Relaxed structures: Ti2Ru3Sb2

In Ti2Ru3Sb2, one Sb atom in 14 (11-fold site) was replaced by As, Pb or Bi. All runs used one cell of 49 atoms, in which the atoms and the lattice relaxed.

Ti2Ru3Sb2 (R3m), relaxed in r2SCAN+rVV10:
{"group": "R3m", "cell": {"a": 4.363, "c": 21.207}, "sites": [["Ru", "3a", 0, 0, 0.1279], ["Ru", "3a", 0, 0, 0.3817], ["Ru", "3a", 0, 0, 0.8761], ["Sb", "3a", 0, 0, 0.2577], ["Sb", "3a", 0, 0, 0.7473], ["Ti", "3a", 0, 0, 0.0001], ["Ti", "3a", 0, 0, 0.5079]]}

As substituting for Sb (11-fold site) in Ti2Ru3Sb2 (R3m), 1 in 14, relaxed in r2SCAN:
{"group": "R3", "cell": {"a": 11.554, "c": 21.199}, "sites": [["As", "3a", 0, 0, 0.3148], ["Ru", "3a", 0, 0, 0.1934], ["Ru", "3a", 0, 0, 0.4424], ["Ru", "3a", 0, 0, 0.695], ["Ru", "9b", 0.0465, 0.2334, 0.3613], ["Ru", "9b", 0.0476, 0.2378, 0.1105], ["Ru", "9b", 0.0479, 0.2381, 0.8563], ["Ru", "9b", 0.1426, 0.7139, 0.1895], ["Ru", "9b", 0.1429, 0.7145, 0.4431], ["Ru", "9b", 0.1431, 0.7144, 0.6953], ["Sb", "3a", 0, 0, 0.8239], ["Sb", "9b", 0.0471, 0.2381, 0.4911], ["Sb", "9b", 0.0478, 0.2383, 0.9804], ["Sb", "9b", 0.1428, 0.7142, 0.824], ["Sb", "9b", 0.143, 0.7146, 0.3135], ["Ti", "3a", 0, 0, 0.0643], ["Ti", "3a", 0, 0, 0.5706], ["Ti", "9b", 0.0466, 0.2329, 0.2394], ["Ti", "9b", 0.047, 0.2384, 0.7302], ["Ti", "9b", 0.1429, 0.7145, 0.5712], ["Ti", "9b", 0.1447, 0.7137, 0.0626]]}

As substituting for Sb (11-fold site) in Ti2Ru3Sb2 (R3m), 1 in 14, relaxed in PBEsol:
{"group": "R3", "cell": {"a": 11.5, "c": 21.063}, "sites": [["As", "3a", 0, 0, 0.3148], ["Ru", "3a", 0, 0, 0.1933], ["Ru", "3a", 0, 0, 0.4422], ["Ru", "3a", 0, 0, 0.6951], ["Ru", "9b", 0.0465, 0.2334, 0.3615], ["Ru", "9b", 0.0476, 0.2378, 0.1105], ["Ru", "9b", 0.0479, 0.2381, 0.8561], ["Ru", "9b", 0.1427, 0.714, 0.1892], ["Ru", "9b", 0.1428, 0.7144, 0.4431], ["Ru", "9b", 0.143, 0.7144, 0.6954], ["Sb", "3a", 0, 0, 0.8243], ["Sb", "9b", 0.0471, 0.2381, 0.4915], ["Sb", "9b", 0.0477, 0.2383, 0.9803], ["Sb", "9b", 0.1429, 0.7142, 0.8245], ["Sb", "9b", 0.143, 0.7146, 0.3133], ["Ti", "3a", 0, 0, 0.0642], ["Ti", "3a", 0, 0, 0.5708], ["Ti", "9b", 0.0466, 0.2329, 0.2396], ["Ti", "9b", 0.0469, 0.2384, 0.7299], ["Ti", "9b", 0.1429, 0.7144, 0.5714], ["Ti", "9b", 0.1446, 0.7137, 0.0623]]}

As substituting for Sb (11-fold site) in Ti2Ru3Sb2 (R3m), 1 in 14, relaxed in r2SCAN+rVV10:
{"group": "R3", "cell": {"a": 11.524, "c": 21.134}, "sites": [["As", "3a", 0, 0, 0.3148], ["Ru", "3a", 0, 0, 0.1934], ["Ru", "3a", 0, 0, 0.4424], ["Ru", "3a", 0, 0, 0.695], ["Ru", "9b", 0.0465, 0.2335, 0.3614], ["Ru", "9b", 0.0476, 0.2378, 0.1104], ["Ru", "9b", 0.0479, 0.2382, 0.8563], ["Ru", "9b", 0.1426, 0.7139, 0.1895], ["Ru", "9b", 0.1428, 0.7145, 0.4431], ["Ru", "9b", 0.143, 0.7144, 0.6953], ["Sb", "3a", 0, 0, 0.824], ["Sb", "9b", 0.0471, 0.2381, 0.4912], ["Sb", "9b", 0.0478, 0.2383, 0.9804], ["Sb", "9b", 0.1428, 0.7142, 0.8242], ["Sb", "9b", 0.143, 0.7146, 0.3135], ["Ti", "3a", 0, 0, 0.0642], ["Ti", "3a", 0, 0, 0.5707], ["Ti", "9b", 0.0466, 0.233, 0.2394], ["Ti", "9b", 0.0469, 0.2384, 0.73], ["Ti", "9b", 0.1429, 0.7144, 0.5713], ["Ti", "9b", 0.1446, 0.7137, 0.0625]]}

Pb substituting for Sb (11-fold site) in Ti2Ru3Sb2 (R3m), 1 in 14, relaxed in r2SCAN:
{"group": "R3", "cell": {"a": 11.594, "c": 21.283}, "sites": [["Pb", "3a", 0, 0, 0.1159], ["Ru", "3a", 0, 0, 0.2422], ["Ru", "3a", 0, 0, 0.7331], ["Ru", "3a", 0, 0, 0.9848], ["Ru", "9b", 0.0473, 0.8094, 0.6512], ["Ru", "9b", 0.0474, 0.8091, 0.3999], ["Ru", "9b", 0.0476, 0.8094, 0.9055], ["Ru", "9b", 0.1387, 0.4229, 0.7323], ["Ru", "9b", 0.1427, 0.4287, 0.2386], ["Ru", "9b", 0.1427, 0.4283, 0.9851], ["Sb", "3a", 0, 0, 0.6044], ["Sb", "9b", 0.0476, 0.8095, 0.7813], ["Sb", "9b", 0.0478, 0.8096, 0.2711], ["Sb", "9b", 0.1426, 0.4283, 0.1146], ["Sb", "9b", 0.143, 0.4287, 0.6045], ["Ti", "3a", 0, 0, 0.3652], ["Ti", "3a", 0, 0, 0.8575], ["Ti", "9b", 0.0476, 0.8096, 0.524], ["Ti", "9b", 0.0476, 0.8098, 0.0317], ["Ti", "9b", 0.1422, 0.4275, 0.8578], ["Ti", "9b", 0.1432, 0.4288, 0.3648]]}

Pb substituting for Sb (11-fold site) in Ti2Ru3Sb2 (R3m), 1 in 14, relaxed in PBEsol:
{"group": "R3", "cell": {"a": 11.538, "c": 21.146}, "sites": [["Pb", "3a", 0, 0, 0.3125], ["Ru", "3a", 0, 0, 0.1861], ["Ru", "3a", 0, 0, 0.4438], ["Ru", "3a", 0, 0, 0.6956], ["Ru", "9b", 0.0473, 0.238, 0.8564], ["Ru", "9b", 0.0477, 0.2383, 0.1101], ["Ru", "9b", 0.0491, 0.2436, 0.3631], ["Ru", "9b", 0.1425, 0.7141, 0.6955], ["Ru", "9b", 0.1427, 0.714, 0.4441], ["Ru", "9b", 0.1427, 0.7142, 0.1895], ["Sb", "3a", 0, 0, 0.8245], ["Sb", "9b", 0.0476, 0.238, 0.4911], ["Sb", "9b", 0.0476, 0.2383, 0.9805], ["Sb", "9b", 0.1428, 0.7143, 0.3138], ["Sb", "9b", 0.1429, 0.7144, 0.8246], ["Ti", "3a", 0, 0, 0.063], ["Ti", "3a", 0, 0, 0.5712], ["Ti", "9b", 0.0479, 0.2379, 0.7302], ["Ti", "9b", 0.048, 0.2391, 0.2376], ["Ti", "9b", 0.1429, 0.7142, 0.5714], ["Ti", "9b", 0.1433, 0.7142, 0.0632]]}

Pb substituting for Sb (11-fold site) in Ti2Ru3Sb2 (R3m), 1 in 14, relaxed in r2SCAN+rVV10:
{"group": "R3", "cell": {"a": 11.56, "c": 21.221}, "sites": [["Pb", "3a", 0, 0, 0.9731], ["Ru", "3a", 0, 0, 0.0993], ["Ru", "3a", 0, 0, 0.5903], ["Ru", "3a", 0, 0, 0.8419], ["Ru", "9b", 0.0473, 0.8094, 0.5083], ["Ru", "9b", 0.0474, 0.8091, 0.257], ["Ru", "9b", 0.0475, 0.8094, 0.7626], ["Ru", "9b", 0.1388, 0.4231, 0.5895], ["Ru", "9b", 0.1427, 0.4287, 0.0958], ["Ru", "9b", 0.1427, 0.4284, 0.8423], ["Sb", "3a", 0, 0, 0.4615], ["Sb", "9b", 0.0477, 0.8095, 0.6385], ["Sb", "9b", 0.0477, 0.8096, 0.1281], ["Sb", "9b", 0.1426, 0.4283, 0.9718], ["Sb", "9b", 0.1429, 0.4287, 0.4616], ["Ti", "3a", 0, 0, 0.2225], ["Ti", "3a", 0, 0, 0.7146], ["Ti", "9b", 0.0476, 0.8096, 0.381], ["Ti", "9b", 0.0476, 0.8099, 0.889], ["Ti", "9b", 0.1423, 0.4277, 0.7148], ["Ti", "9b", 0.1433, 0.4288, 0.2221]]}

Bi substituting for Sb (11-fold site) in Ti2Ru3Sb2 (R3m), 1 in 14, relaxed in r2SCAN:
{"group": "R3", "cell": {"a": 11.585, "c": 21.321}, "sites": [["Bi", "3a", 0, 0, 0.1161], ["Ru", "3a", 0, 0, 0.2417], ["Ru", "3a", 0, 0, 0.733], ["Ru", "3a", 0, 0, 0.9838], ["Ru", "9b", 0.0474, 0.8092, 0.3999], ["Ru", "9b", 0.0475, 0.8095, 0.6513], ["Ru", "9b", 0.048, 0.8097, 0.9053], ["Ru", "9b", 0.1402, 0.4251, 0.7326], ["Ru", "9b", 0.1426, 0.4282, 0.9852], ["Ru", "9b", 0.1427, 0.4286, 0.2387], ["Sb", "3a", 0, 0, 0.6045], ["Sb", "9b", 0.0474, 0.8095, 0.7813], ["Sb", "9b", 0.0478, 0.8095, 0.2713], ["Sb", "9b", 0.1428, 0.4287, 0.1148], ["Sb", "9b", 0.1432, 0.4284, 0.6046], ["Ti", "3a", 0, 0, 0.3652], ["Ti", "3a", 0, 0, 0.8571], ["Ti", "9b", 0.0474, 0.8094, 0.524], ["Ti", "9b", 0.0478, 0.809, 0.031], ["Ti", "9b", 0.1407, 0.4259, 0.8583], ["Ti", "9b", 0.1432, 0.4287, 0.3648]]}

Bi substituting for Sb (11-fold site) in Ti2Ru3Sb2 (R3m), 1 in 14, relaxed in PBEsol:
{"group": "R3", "cell": {"a": 11.529, "c": 21.186}, "sites": [["Bi", "3a", 0, 0, 0.1162], ["Ru", "3a", 0, 0, 0.2419], ["Ru", "3a", 0, 0, 0.7328], ["Ru", "3a", 0, 0, 0.9838], ["Ru", "9b", 0.0474, 0.8092, 0.3997], ["Ru", "9b", 0.0475, 0.8095, 0.6514], ["Ru", "9b", 0.048, 0.8097, 0.9055], ["Ru", "9b", 0.1402, 0.4251, 0.7325], ["Ru", "9b", 0.1426, 0.4282, 0.9852], ["Ru", "9b", 0.1427, 0.4286, 0.2389], ["Sb", "3a", 0, 0, 0.6041], ["Sb", "9b", 0.0474, 0.8095, 0.7815], ["Sb", "9b", 0.0478, 0.8094, 0.2709], ["Sb", "9b", 0.1428, 0.4287, 0.115], ["Sb", "9b", 0.1432, 0.4285, 0.6042], ["Ti", "3a", 0, 0, 0.3656], ["Ti", "3a", 0, 0, 0.8569], ["Ti", "9b", 0.0474, 0.8094, 0.5238], ["Ti", "9b", 0.0478, 0.809, 0.0312], ["Ti", "9b", 0.1407, 0.4259, 0.8581], ["Ti", "9b", 0.1432, 0.4287, 0.365]]}

Bi substituting for Sb (11-fold site) in Ti2Ru3Sb2 (R3m), 1 in 14, relaxed in r2SCAN+rVV10:
{"group": "R3", "cell": {"a": 11.554, "c": 21.255}, "sites": [["Bi", "3a", 0, 0, 0.3125], ["Ru", "3a", 0, 0, 0.1869], ["Ru", "3a", 0, 0, 0.4447], ["Ru", "3a", 0, 0, 0.6956], ["Ru", "9b", 0.0475, 0.2381, 0.8565], ["Ru", "9b", 0.0477, 0.2385, 0.1101], ["Ru", "9b", 0.0484, 0.2415, 0.3626], ["Ru", "9b", 0.1425, 0.714, 0.6954], ["Ru", "9b", 0.1428, 0.7142, 0.4439], ["Ru", "9b", 0.143, 0.7146, 0.1899], ["Sb", "3a", 0, 0, 0.8242], ["Sb", "9b", 0.0475, 0.238, 0.9804], ["Sb", "9b", 0.0481, 0.2382, 0.4907], ["Sb", "9b", 0.1428, 0.7144, 0.8241], ["Sb", "9b", 0.1428, 0.7141, 0.3139], ["Ti", "3a", 0, 0, 0.0632], ["Ti", "3a", 0, 0, 0.5715], ["Ti", "9b", 0.0478, 0.2379, 0.7304], ["Ti", "9b", 0.0482, 0.2407, 0.2371], ["Ti", "9b", 0.1424, 0.7145, 0.0641], ["Ti", "9b", 0.1427, 0.714, 0.5713]]}
